Relaxed structures: Hf2TiC3

In Hf2TiC3, every Hf atom was replaced by Zr or Nb. Each began in the structure of Hf2TiC3, and the atoms and the lattice relaxed within its symmetry.

Hf2TiC3 (P-3m1), relaxed in vdW-DF2 (SIESTA):
{"group": "P-3m1", "cell": {"a": 3.284, "c": 8.006}, "sites": [["C", "1b", 0, 0, 0.5], ["C", "2d", "1/3", "2/3", 0.8429], ["Hf", "2d", "1/3", "2/3", 0.3278], ["Ti", "1a", 0, 0, 0]]}

Zr2TiC3 (P-3m1), relaxed in PBEsol (our DFT code):
{"group": "P-3m1", "cell": {"a": 3.225, "c": 7.857}, "sites": [["C", "1b", 0, 0, 0.5], ["C", "2d", "1/3", "2/3", 0.8473], ["Ti", "1a", 0, 0, 0], ["Zr", "2d", "1/3", "2/3", 0.3262]]}

Zr2TiC3 (P-3m1), relaxed in vdW-DF2 (SIESTA):
{"group": "P-3m1", "cell": {"a": 3.32, "c": 8.088}, "sites": [["C", "1b", 0, 0, 0.5], ["C", "2d", "1/3", "2/3", 0.846], ["Ti", "1a", 0, 0, 0], ["Zr", "2d", "1/3", "2/3", 0.3267]]}

Nb2TiC3 (P-3m1), relaxed in vdW-DF2 (SIESTA):
{"group": "P-3m1", "cell": {"a": 3.206, "c": 7.841}, "sites": [["C", "1b", 0, 0, 0.5], ["C", "2d", "1/3", "2/3", 0.8386], ["Nb", "2d", "1/3", "2/3", 0.3305], ["Ti", "1a", 0, 0, 0]]}

Nb2TiC3 (P-3m1), held on the lattice of Hf2TiC3, relaxed in PBEsol (our DFT code):
{"group": "P-3m1", "cell": {"a": 3.194, "c": 7.785}, "sites": [["C", "1b", 0, 0, 0.5], ["C", "2d", "1/3", "2/3", 0.8371], ["Nb", "2d", "1/3", "2/3", 0.3307], ["Ti", "1a", 0, 0, 0]]}

Nb2TiC3 (P-3m1), held on the lattice of Hf2TiC3, relaxed in PBE (VASP):
{"group": "P-3m1", "cell": {"a": 3.223, "c": 7.856}, "sites": [["C", "1b", 0, 0, 0.5], ["C", "2d", "1/3", "2/3", 0.8364], ["Nb", "2d", "1/3", "2/3", 0.331], ["Ti", "1a", 0, 0, 0]]}

Nb2TiC3 (P-3m1), held on the lattice of Hf2TiC3, relaxed in vdW-DF2 (SIESTA):
{"group": "P-3m1", "cell": {"a": 3.283, "c": 8.006}, "sites": [["C", "1b", 0, 0, 0.5], ["C", "2d", "1/3", "2/3", 0.8369], ["Nb", "2d", "1/3", "2/3", 0.3312], ["Ti", "1a", 0, 0, 0]]}
